Relaxed structures from a DFT study of interstitial Al in ZrO2 (P21/c)

They can include metastable forms and reference structures, such as a clean host or a free molecule. Learned potentials proposed many of the starting structures, and made any amorphous part.

A periodic cell (AlO48Zr24, charge +1), relaxed in HSE06:
73
Lattice="6.0144 -5.2253 -5.2696 6.0144 5.2253 -5.2696 3.4302 0 10.5104" pbc="T T T"
O 8.483 0.832 -7.081
Zr 10.223 -0.174 -6.78
Zr 7.355 -2.835 -6.392
Zr 7.352 2.384 -6.355
O 9.054 -1.69 -6.032
O 10.964 1.29 -5.389
O 6.267 -1.269 -5.182
O 11.426 -1.197 -5.15
O 6.213 3.958 -5.13
O 8.19 -3.597 -4.459
O 8.098 1.785 -4.454
Zr 9.898 -2.164 -4.162
Zr 6.912 0.26 -3.752
Zr 6.697 -5.048 -3.666
Zr 12.124 0.295 -3.741
O 8.656 -0.803 -3.454
O 10.547 1.366 -2.762
O 5.278 -3.864 -2.739
O 5.356 1.347 -2.745
O 5.873 -1.371 -2.6
O 10.991 -1.353 -2.52
O 5.772 3.886 -2.49
O 7.634 -4.396 -1.834
O 2.538 0.847 -1.768
O 7.664 0.873 -1.815
O 12.867 0.912 -1.835
Zr 4.311 -0.281 -1.549
Zr 9.411 -0.181 -1.527
Zr 14.556 -0.224 -1.542
Zr 6.54 -2.818 -1.14
Zr 6.475 2.376 -1.098
O 3.144 -1.896 -0.946
O 8.318 -1.775 -0.869
O 8.185 3.472 -0.789
O 10.058 1.277 -0.125
O 4.824 1.381 -0.119
O 5.681 -1.344 0.016
O 10.576 -1.259 0.106
O 7.327 -3.517 0.77
O 7.199 1.719 0.796
O 12.392 1.737 0.781
Al 3.443 0.406 0.921
Zr 3.887 -2.335 0.975
Zr 9.022 -2.404 1.068
Zr 8.947 2.81 1.123
Zr 6.115 0.127 1.509
Zr 11.217 0.22 1.507
O 7.818 -0.92 1.822
O 12.949 -0.859 1.805
O 2.497 -0.841 1.84
O 7.786 4.334 1.844
O 4.316 1.266 2.353
O 9.669 -3.891 2.503
O 9.617 1.33 2.501
O 10.128 -1.363 2.729
O 4.898 -1.321 2.758
O 10.109 3.873 2.763
O 6.765 0.867 3.408
Zr 8.558 -0.226 3.718
Zr 3.338 -0.25 3.828
Zr 5.613 -2.827 4.153
Zr 5.654 2.399 4.168
O 7.333 -1.706 4.441
O 7.345 3.479 4.453
O 4.086 1.249 5.111
O 9.186 1.262 5.137
O 9.236 -3.938 5.155
O 4.493 -1.286 5.413
O 6.36 1.745 6.082
Zr 8.095 -2.363 6.317
Zr 8.08 2.813 6.364
Zr 5.207 0.19 6.814
O 6.93 -0.87 7.06

A periodic cell (AlO48Zr24, charge +2, net moment 1 μB), relaxed in HSE06:
73
Lattice="6.0144 -5.2253 -5.2696 6.0144 5.2253 -5.2696 3.4302 0 10.5104" pbc="T T T"
O 8.536 0.937 -7.06
Zr 10.232 -0.215 -6.775
Zr 7.319 -2.755 -6.389
Zr 7.342 2.434 -6.359
O 9.067 -1.727 -6.06
O 10.947 1.245 -5.342
O 6.284 -1.257 -5.194
O 11.421 -1.319 -5.157
O 6.199 3.919 -5.149
O 8.153 -3.484 -4.444
O 8.164 1.828 -4.45
Zr 9.95 2.784 -4.161
Zr 9.886 -2.325 -4.124
Zr 7.028 0.242 -3.811
Zr 12.112 0.202 -3.723
Zr 6.735 -5.054 -3.64
O 8.73 -0.81 -3.483
O 5.401 1.308 -2.771
O 5.25 -3.837 -2.679
O 10.535 1.345 -2.731
O 5.99 -1.405 -2.634
O 11.004 -1.329 -2.508
O 5.77 3.829 -2.497
O 7.654 -4.431 -1.792
Zr 4.543 -0.306 -1.775
O 7.657 0.82 -1.825
O 12.859 0.871 -1.842
O 2.547 0.819 -1.655
Zr 9.427 -0.214 -1.515
Zr 14.567 -0.225 -1.537
Zr 6.556 -2.874 -1.081
Zr 6.564 2.418 -1.131
O 8.289 -1.795 -0.855
O 8.261 3.432 -0.923
O 3.065 -1.459 -0.693
O 10.066 1.269 -0.12
O 5.499 -1.339 0.042
O 4.611 1.025 -0.04
O 10.567 -1.265 0.115
Al 2.828 0.24 0.099
O 7.279 -3.5 0.817
O 12.405 1.733 0.769
O 7.145 1.756 0.759
Zr 8.999 -2.395 1.085
Zr 8.972 2.811 1.08
Zr 6.075 0.179 1.546
Zr 11.219 0.236 1.514
O 2.764 -0.7 1.679
O 7.812 -0.855 1.782
O 12.941 -0.856 1.815
O 7.82 4.335 1.797
O 9.71 -3.87 2.508
O 4.499 1.373 2.544
O 9.635 1.371 2.491
O 4.966 -1.347 2.723
O 10.118 -1.321 2.72
O 10.136 3.887 2.741
O 6.819 0.874 3.42
Zr 3.424 -0.171 3.731
Zr 8.547 -0.195 3.706
Zr 5.649 -2.84 4.162
Zr 5.632 2.395 4.168
O 7.363 -1.725 4.419
O 7.347 3.478 4.448
O 9.19 -3.931 5.122
O 9.268 1.277 5.117
O 4.077 1.251 5.159
O 4.515 -1.267 5.384
O 6.392 1.695 6.099
Zr 8.153 -2.448 6.281
Zr 8.08 2.826 6.34
Zr 5.195 0.185 6.806
O 6.962 -0.925 7.083

A periodic cell (AlO48Zr24, charge +3), relaxed in DD-RSH-CAM:
73
Lattice="6.0144 -5.2253 -5.2696 6.0144 5.2253 -5.2696 3.4302 0 10.5104" pbc="T T T"
O 8.556 0.963 -7.093
Zr 10.19 -0.229 -6.753
Zr 7.306 -2.76 -6.394
Zr 7.365 2.438 -6.368
O 9.031 -1.717 -6.011
O 10.962 1.24 -5.356
O 6.26 -1.248 -5.197
O 11.388 -1.345 -5.139
O 6.246 4.003 -5.113
O 8.106 -3.606 -4.484
O 8.197 1.79 -4.497
Zr 9.955 2.771 -4.173
Zr 9.874 -2.336 -4.113
Zr 7.041 0.25 -3.821
Zr 12.122 0.195 -3.726
Zr 6.689 -5.017 -3.594
O 8.69 -0.873 -3.449
O 5.413 1.324 -2.777
O 10.557 1.337 -2.75
O 5.289 -3.864 -2.7
O 5.963 -1.415 -2.641
O 10.982 -1.337 -2.502
O 5.79 3.887 -2.486
O 7.688 0.867 -1.875
O 12.873 0.895 -1.872
O 7.668 -4.399 -1.84
Zr 4.55 -0.301 -1.802
O 2.538 0.813 -1.641
Zr 9.42 -0.218 -1.516
Zr 14.552 -0.219 -1.543
Zr 6.564 -2.864 -1.062
Zr 6.591 2.424 -1.124
O 8.243 3.479 -0.9
O 8.265 -1.755 -0.814
O 3.088 -1.444 -0.695
O 10.08 1.274 -0.138
O 4.617 1.006 -0.037
O 5.498 -1.357 0.059
O 10.555 -1.263 0.12
Al 2.923 0.225 0.09
O 7.164 1.723 0.722
O 12.417 1.707 0.736
O 7.306 -3.543 0.783
Zr 8.995 -2.389 1.089
Zr 8.975 2.815 1.082
Zr 11.223 0.234 1.505
O 2.715 -0.696 1.636
Zr 6.091 0.177 1.552
O 7.791 -0.888 1.823
O 7.798 4.295 1.833
O 12.928 -0.889 1.859
O 9.719 -3.87 2.508
O 4.509 1.366 2.538
O 9.659 1.369 2.478
O 4.92 -1.34 2.724
O 10.105 -1.317 2.725
O 10.12 3.894 2.755
O 6.838 0.907 3.397
Zr 3.423 -0.158 3.727
Zr 8.548 -0.188 3.703
Zr 5.644 -2.842 4.149
Zr 5.646 2.397 4.172
O 7.342 -1.7 4.44
O 7.359 3.505 4.489
O 9.203 -3.928 5.148
O 4.1 1.258 5.143
O 9.292 1.311 5.102
O 4.498 -1.263 5.398
O 6.412 1.688 6.094
Zr 8.112 -2.421 6.256
Zr 8.075 2.836 6.338
Zr 5.194 0.189 6.807
O 6.945 -0.925 7.09

A periodic cell (AlO48Zr24, charge +2, net moment 1 μB), relaxed in DD-RSH-CAM:
73
Lattice="6.0144 -5.2253 -5.2696 6.0144 5.2253 -5.2696 3.4302 0 10.5104" pbc="T T T"
O 8.545 0.947 -7.094
Zr 10.194 -0.225 -6.757
Zr 7.311 -2.768 -6.403
Zr 7.375 2.43 -6.345
O 9.036 -1.725 -6.022
O 10.945 1.25 -5.36
O 6.251 -1.261 -5.231
O 11.391 -1.331 -5.139
O 6.239 3.999 -5.103
O 8.124 -3.614 -4.504
O 8.188 1.781 -4.478
Zr 9.928 2.768 -4.168
Zr 9.875 -2.331 -4.114
Zr 6.986 0.227 -3.786
Zr 12.123 0.209 -3.731
Zr 6.703 -5.001 -3.598
O 8.719 -0.847 -3.461
O 5.439 1.392 -2.764
O 5.264 -3.88 -2.711
O 6.106 -1.445 -2.705
O 10.562 1.34 -2.748
O 10.994 -1.34 -2.499
O 5.8 3.915 -2.48
O 12.879 0.898 -1.872
O 7.658 -4.377 -1.847
Zr 4.583 -0.331 -1.815
O 7.678 0.852 -1.842
O 2.538 0.793 -1.647
Zr 9.416 -0.225 -1.521
Zr 14.555 -0.226 -1.543
Zr 6.508 -2.827 -1.088
Zr 6.569 2.417 -1.125
O 8.236 3.484 -0.899
O 8.255 -1.745 -0.808
O 3.043 -1.488 -0.68
O 10.079 1.273 -0.14
O 4.64 1.042 -0.028
O 5.491 -1.335 0.095
O 10.553 -1.265 0.117
Al 2.952 0.212 0.064
O 7.165 1.729 0.733
O 12.418 1.701 0.737
O 7.3 -3.545 0.775
Zr 8.979 -2.393 1.078
Zr 8.973 2.812 1.084
Zr 11.22 0.231 1.504
O 2.727 -0.684 1.637
Zr 6.078 0.186 1.557
O 7.782 -0.89 1.825
O 7.798 4.298 1.833
O 12.924 -0.895 1.86
O 9.716 -3.874 2.51
O 4.506 1.372 2.55
O 9.653 1.359 2.471
O 4.908 -1.337 2.745
O 10.105 -1.324 2.711
O 10.117 3.886 2.761
O 6.835 0.906 3.407
Zr 3.408 -0.152 3.732
Zr 8.549 -0.195 3.699
Zr 5.642 -2.84 4.152
Zr 5.648 2.397 4.179
O 7.337 -1.707 4.436
O 7.36 3.507 4.486
O 9.211 -3.932 5.149
O 4.098 1.257 5.148
O 9.276 1.299 5.103
O 4.496 -1.265 5.406
O 6.411 1.697 6.099
Zr 8.121 -2.421 6.263
Zr 8.091 2.836 6.352
Zr 5.209 0.183 6.817
O 6.956 -0.915 7.057

A periodic cell (AlO48Zr24, charge +1), relaxed in DD-RSH-CAM:
73
Lattice="6.0144 -5.2253 -5.2696 6.0144 5.2253 -5.2696 3.4302 0 10.5104" pbc="T T T"
O 8.501 0.858 -7.11
Zr 10.219 -0.173 -6.779
Zr 7.357 -2.835 -6.392
Zr 7.358 2.376 -6.361
O 9.037 -1.663 -6.007
O 10.978 1.295 -5.398
O 6.243 -1.27 -5.173
O 11.404 -1.196 -5.137
O 6.196 3.958 -5.112
O 8.202 -3.611 -4.478
O 8.107 1.764 -4.477
Zr 9.889 -2.161 -4.155
Zr 6.918 0.257 -3.755
Zr 6.706 -5.038 -3.662
Zr 12.131 0.292 -3.744
O 8.639 -0.828 -3.425
O 5.376 1.351 -2.756
O 10.572 1.36 -2.772
O 5.284 -3.874 -2.747
O 5.852 -1.362 -2.589
O 10.965 -1.36 -2.503
O 5.77 3.897 -2.484
O 7.657 -4.362 -1.86
O 12.889 0.938 -1.866
O 2.549 0.878 -1.802
O 7.682 0.906 -1.845
Zr 4.298 -0.28 -1.554
Zr 9.402 -0.187 -1.526
Zr 14.551 -0.228 -1.542
Zr 6.539 -2.816 -1.143
Zr 6.481 2.371 -1.098
O 3.132 -1.881 -0.925
O 8.29 -1.738 -0.827
O 8.166 3.505 -0.768
O 10.078 1.276 -0.142
O 4.84 1.377 -0.129
O 5.67 -1.364 0.025
O 10.56 -1.264 0.126
O 7.34 -3.548 0.745
O 12.411 1.706 0.75
O 7.226 1.68 0.76
Al 3.45 0.415 0.937
Zr 3.885 -2.336 0.972
Zr 9.01 -2.404 1.073
Zr 8.942 2.81 1.121
Zr 6.125 0.125 1.507
Zr 11.226 0.221 1.506
O 12.927 -0.898 1.839
O 2.513 -0.827 1.84
O 7.796 -0.95 1.854
O 7.768 4.302 1.873
O 4.325 1.258 2.33
O 9.686 -3.892 2.492
O 9.63 1.324 2.486
O 10.106 -1.363 2.745
O 4.887 -1.321 2.765
O 10.092 3.874 2.776
O 6.774 0.895 3.381
Zr 8.546 -0.228 3.722
Zr 3.337 -0.246 3.829
Zr 5.621 -2.831 4.147
Zr 5.666 2.4 4.176
O 7.315 -1.681 4.471
O 7.329 3.509 4.487
O 9.257 -3.942 5.144
O 4.1 1.257 5.098
O 9.202 1.263 5.123
O 4.472 -1.285 5.423
O 6.384 1.714 6.055
Zr 8.094 -2.364 6.323
Zr 8.076 2.813 6.368
Zr 5.212 0.191 6.81
O 6.908 -0.903 7.083

A periodic cell (AlO48Zr24, charge +2, net moment 1 μB), relaxed in DD-RSH-CAM:
73
Lattice="6.0144 -5.2253 -5.2696 6.0144 5.2253 -5.2696 3.4302 0 10.5104" pbc="T T T"
O 8.551 0.962 -7.094
Zr 10.223 -0.213 -6.778
Zr 7.32 -2.75 -6.385
Zr 7.345 2.429 -6.359
O 9.045 -1.69 -6.034
O 10.963 1.244 -5.353
O 6.268 -1.266 -5.185
O 11.408 -1.331 -5.147
O 6.172 3.908 -5.138
O 8.161 -3.496 -4.46
O 8.184 1.802 -4.487
Zr 9.954 2.785 -4.17
Zr 9.875 -2.328 -4.124
Zr 7.03 0.243 -3.811
Zr 12.12 0.201 -3.726
Zr 6.743 -5.054 -3.633
O 8.705 -0.841 -3.453
O 5.407 1.303 -2.773
O 5.265 -3.842 -2.691
O 10.559 1.345 -2.748
O 5.976 -1.401 -2.627
O 10.984 -1.329 -2.5
O 5.764 3.84 -2.493
O 7.691 0.873 -1.868
O 12.878 0.897 -1.874
O 7.684 -4.399 -1.819
Zr 4.536 -0.307 -1.773
O 2.555 0.832 -1.656
Zr 9.42 -0.216 -1.518
Zr 14.557 -0.23 -1.533
Zr 6.562 -2.877 -1.084
Zr 6.575 2.424 -1.133
O 8.242 3.471 -0.898
O 8.265 -1.754 -0.819
O 3.066 -1.444 -0.683
O 10.081 1.275 -0.135
O 4.613 1.006 -0.038
O 5.495 -1.36 0.057
O 10.546 -1.264 0.126
Al 2.836 0.24 0.092
O 7.159 1.722 0.726
O 12.421 1.7 0.738
O 7.303 -3.54 0.783
Zr 8.991 -2.392 1.088
Zr 8.968 2.812 1.08
Zr 11.222 0.238 1.511
Zr 6.077 0.178 1.551
O 2.77 -0.693 1.673
O 7.787 -0.892 1.819
O 12.915 -0.889 1.848
O 7.8 4.296 1.831
O 9.731 -3.871 2.499
O 4.519 1.372 2.542
O 9.649 1.372 2.478
O 4.953 -1.342 2.734
O 10.1 -1.316 2.731
O 10.123 3.894 2.757
O 6.839 0.905 3.395
Zr 3.423 -0.162 3.73
Zr 8.536 -0.204 3.71
Zr 5.657 -2.844 4.156
Zr 5.638 2.394 4.168
O 7.343 -1.701 4.451
O 7.319 3.513 4.484
O 9.198 -3.928 5.115
O 4.094 1.257 5.146
O 9.286 1.27 5.104
O 4.497 -1.266 5.402
O 6.409 1.668 6.079
Zr 8.146 -2.452 6.284
Zr 8.068 2.831 6.345
Zr 5.201 0.183 6.808
O 6.949 -0.945 7.105
